Relaxed structures: LaCuZnGa2

One point defect at a time was put into LaCuZnGa2: Cu vacancy; Ga vacancy; Cu-on-Ga antisite. The perfect cell has 25 atoms. Its lattice was held, and the atoms relaxed.

LaCuZnGa2 (I-4m2), relaxed in PBEsol:
{"group": "I-4m2", "cell": {"a": 4.251, "c": 10.186}, "sites": [["Cu", "2d", 0, 0.5, 0.75], ["Ga", "4e", 0, 0, 0.3772], ["La", "2a", 0, 0, 0], ["Zn", "2c", 0, 0.5, 0.25]]}

A neutral Cu vacancy in LaCuZnGa2 (I-4m2), 25-atom cell, relaxed in r2SCAN:
{"group": "I-4", "cell": {"a": 9.586, "c": 10.3}, "sites": [["Cu", "8g", 0.087, 0.7093, 0.4969], ["Ga", "4f", 0, 0.5, 0.1272], ["Ga", "8g", 0.0989, 0.1944, 0.6372], ["Ga", "8g", 0.1051, 0.2134, 0.8836], ["La", "2d", 0, 0.5, 0.75], ["La", "8g", 0.0986, 0.1996, 0.2394], ["Zn", "2b", 0, 0, 0.5], ["Zn", "8g", 0.1086, 0.6934, 0.9988]]}

A neutral Cu vacancy in LaCuZnGa2 (I-4m2), 25-atom cell, relaxed in PBEsol:
{"group": "I-4", "cell": {"a": 9.505, "c": 10.186}, "sites": [["Cu", "8g", 0.0874, 0.7112, 0.4966], ["Ga", "4f", 0, 0.5, 0.127], ["Ga", "8g", 0.0976, 0.1931, 0.6404], ["Ga", "8g", 0.1021, 0.2112, 0.8868], ["La", "2d", 0, 0.5, 0.75], ["La", "8g", 0.099, 0.2004, 0.2384], ["Zn", "2b", 0, 0, 0.5], ["Zn", "8g", 0.1123, 0.6911, 0.9986]]}

A neutral Ga vacancy in LaCuZnGa2 (I-4m2), 25-atom cell, relaxed in r2SCAN:
24
Lattice="-2.1434 6.4302 -5.1498 -6.4302 -2.1434 -5.1498 -2.1434 6.4302 5.1498" pbc="T T T"
La -8.545 4.303 -10.253
Cu -6.43 4.287 -7.72
Zn -8.591 6.381 -7.732
La -6.437 2.166 -5.136
La -6.423 6.408 -5.136
Ga -4.253 4.326 -3.873
Ga -4.287 8.574 -3.949
Ga -4.26 0.001 -3.842
Ga -8.6 8.573 -3.842
Cu -4.2 2.169 -2.604
Zn -6.43 4.287 -2.58
Cu -8.66 6.405 -2.604
Cu -4.352 6.478 -2.598
Zn -6.413 8.623 -2.582
Zn -2.151 3.884 -2.482
Ga -6.387 2.117 -1.268
Ga -2.183 6.281 -1.337
Ga -6.474 6.457 -1.268
Ga -6.391 10.866 -1.337
La -4.287 8.574 -0.085
La -4.316 4.27 0.046
Ga -2.177 6.391 1.277
Cu -2.079 4.239 2.552
Zn -4.279 6.833 2.668

A neutral Ga vacancy in LaCuZnGa2 (I-4m2), 25-atom cell, relaxed in PBEsol:
24
Lattice="-2.1253 6.376 -5.0931 -6.376 -2.1253 -5.0931 -2.1253 6.376 5.0931" pbc="T T T"
Zn -8.679 6.324 -7.71
Cu -6.376 4.251 -7.614
La -6.327 2.207 -5.103
La -6.425 6.295 -5.103
La -10.536 10.616 -5.048
Ga -4.174 4.349 -3.781
Ga -4.256 0.03 -3.738
Ga -8.497 8.471 -3.738
Cu -4.311 6.565 -2.627
Zn -6.199 8.553 -2.617
Cu -4.188 2.187 -2.517
Zn -6.376 4.251 -2.542
Cu -8.564 6.314 -2.517
Zn -2.115 3.713 -2.319
Ga -2.195 6.192 -1.344
Ga -6.306 10.811 -1.344
Ga -6.354 2.074 -1.242
Ga -6.399 6.427 -1.242
La -4.341 4.261 0.045
La -4.251 8.501 -0.022
Ga -2.125 2.125 0.799
Ga -2.202 6.278 1.312
Cu -2.066 4.062 2.466
Zn -4.261 6.913 2.774

A neutral Cu-on-Ga antisite in LaCuZnGa2 (I-4m2), 25-atom cell, relaxed in r2SCAN:
25
Lattice="-2.1434 6.4302 -5.1498 -6.4302 -2.1434 -5.1498 -2.1434 6.4302 5.1498" pbc="T T T"
Cu -6.43 4.287 -7.715
Zn -8.64 6.438 -7.731
La -6.441 2.147 -5.176
La -6.419 6.427 -5.176
La -6.422 -2.135 -5.14
Ga -4.287 8.574 -4.004
Ga -4.284 4.32 -3.878
Ga -4.298 0.002 -3.843
Ga -8.563 8.571 -3.843
Cu -4.289 2.174 -2.585
Zn -2.153 4.221 -2.551
Zn -6.43 4.287 -2.569
Cu -8.572 6.4 -2.585
Cu -4.305 6.488 -2.584
Zn -6.364 8.566 -2.581
Cu -2.143 2.143 -1.27
Ga -2.159 6.421 -1.28
Ga -6.415 10.726 -1.28
Ga -6.435 2.137 -1.245
Ga -6.425 6.437 -1.245
La -4.295 4.278 0.01
La -4.287 8.574 0.04
Ga -2.146 6.397 1.272
Cu -2.125 4.229 2.566
Zn -4.277 6.496 2.599

A neutral Cu-on-Ga antisite in LaCuZnGa2 (I-4m2), 25-atom cell, relaxed in PBEsol:
25
Lattice="-2.1253 6.376 -5.0931 -6.376 -2.1253 -5.0931 -2.1253 6.376 5.0931" pbc="T T T"
Cu -6.376 4.251 -7.628
Zn -8.572 6.384 -7.643
La -6.37 -2.115 -5.087
La -6.385 2.126 -5.119
La -6.367 6.375 -5.119
Ga -4.251 8.501 -3.97
Ga -4.267 0.001 -3.802
Ga -4.249 4.291 -3.838
Ga -8.485 8.5 -3.802
Cu -4.257 2.158 -2.556
Cu -8.495 6.343 -2.556
Cu -4.267 6.439 -2.555
Zn -6.306 8.493 -2.55
Zn -2.131 4.192 -2.525
Zn -6.376 4.251 -2.54
Cu -2.125 2.125 -1.263
Ga -2.142 6.368 -1.262
Ga -6.359 10.634 -1.262
Ga -6.384 2.12 -1.227
Ga -6.368 6.382 -1.227
La -4.257 4.24 0.006
La -4.251 8.501 0.047
Ga -2.127 6.336 1.255
Cu -2.109 4.188 2.538
Zn -4.245 6.435 2.568
